Relaxed structures: LiNbO3

Films of LiNbO3 with (11-20) faces were cut to different thicknesses. Each has the bulk's composition, and bare surfaces. The in-plane lattice was held at the bulk's, and all atoms relaxed.

The (11-20) surface of LiNbO3 (R3c), 5.1 Å film, relaxed in PBEsol (VASP):
20
Lattice="7.5058 0.0024 0 -0.4865 5.4545 0 0 0 17.5724" pbc="T T F"
Li 5.177 4.997 6.42
O 6.831 0.96 6.522
O 3.227 4.707 6.471
Li 2.279 0.47 6.991
O 1.616 2.489 6.956
O 5.301 3.104 7.232
Nb 3.415 3.25 7.542
Nb 7.277 2.342 7.56
O 3.427 1.28 8.374
O -0.177 4.303 8.377
O 0.066 1.576 9.195
O 3.183 4.007 9.198
Nb 3.658 0.522 10.031
Nb 7.033 5.069 10.012
O 5.544 0.376 10.341
Li 2.036 3.197 10.581
O 1.373 5.217 10.617
O 3.47 1.979 11.101
O 6.588 3.687 11.05
Li 5.42 2.269 11.152

The (11-20) surface of LiNbO3 (R3c), 7.7 Å film, relaxed in PBEsol (VASP):
30
Lattice="7.5058 0.0024 0 -0.4865 5.4545 0 0 0 20.1395" pbc="T T F"
O 6.731 1.803 6.096
O 1.869 2.39 6.876
O 3.5 4.672 6.944
Li 5.409 0.562 7.258
Li 2.117 0.25 7.363
Nb 0.011 2.69 7.394
Nb 3.471 3.086 7.792
O 5.253 2.564 7.992
O -0.052 4.55 8.011
O 3.114 1.06 8.814
O 0.24 1.643 8.941
O 4.97 5.42 9.426
O 2.801 3.628 9.469
Li 5.59 2.117 9.912
Nb 6.904 5.411 9.913
Li 1.837 2.116 10.228
Nb 3.151 5.41 10.226
O 6.554 3.63 10.67
O 1.217 5.419 10.714
O 3.993 1.645 11.199
O 6.867 1.062 11.326
O 1.5 2.563 12.147
O 3.701 4.552 12.128
Nb 7.224 3.088 12.348
Nb 3.764 2.691 12.745
Li 5.87 0.251 12.777
Li 1.656 0.561 12.882
O -0.253 4.671 13.195
O 5.622 2.391 13.263
O 2.978 1.802 14.044

The (11-20) surface of LiNbO3 (R3c), 10.3 Å film, relaxed in PBEsol (VASP):
40
Lattice="7.5058 0.0024 0 -0.4865 5.4545 0 0 0 22.7066" pbc="T T F"
O 6.78 1.063 6.541
O 3.256 4.688 6.616
O 1.551 2.582 6.831
Li 2.071 0.194 7.203
Li 5.134 5.19 7.155
Nb 7.23 2.494 7.475
O 5.281 3.125 7.531
Nb 3.306 3.165 7.575
O 0.035 4.543 8.281
O 3.196 1.209 8.437
O 0.089 1.825 9.168
O 2.828 3.877 9.21
O 5.593 0.179 9.445
Nb -0.43 5.286 9.912
Nb 3.773 0.299 9.994
Li 1.784 2.431 10.204
Li 5.851 2.219 10.321
O 1.788 0.238 10.621
O 3.959 1.885 11.011
O 6.648 3.851 11.019
O 6.891 1.124 11.688
O 3.716 4.612 11.696
O 1.545 2.965 12.085
Li 5.607 4.947 12.386
Li 1.541 5.158 12.503
Nb 3.53 3.027 12.712
Nb -0.187 2.559 12.795
O 5.35 2.906 13.261
O 3.071 1.15 13.496
O -0.154 4.553 13.539
O 2.952 3.936 14.269
O 0.279 1.816 14.425
Nb 3.55 0.438 15.131
O 5.524 0.398 15.176
Nb 6.987 5.221 15.231
Li 1.827 2.921 15.503
Li 5.377 2.462 15.552
O 1.307 5.309 15.875
O 3.499 1.961 16.091
O 6.537 3.79 16.166
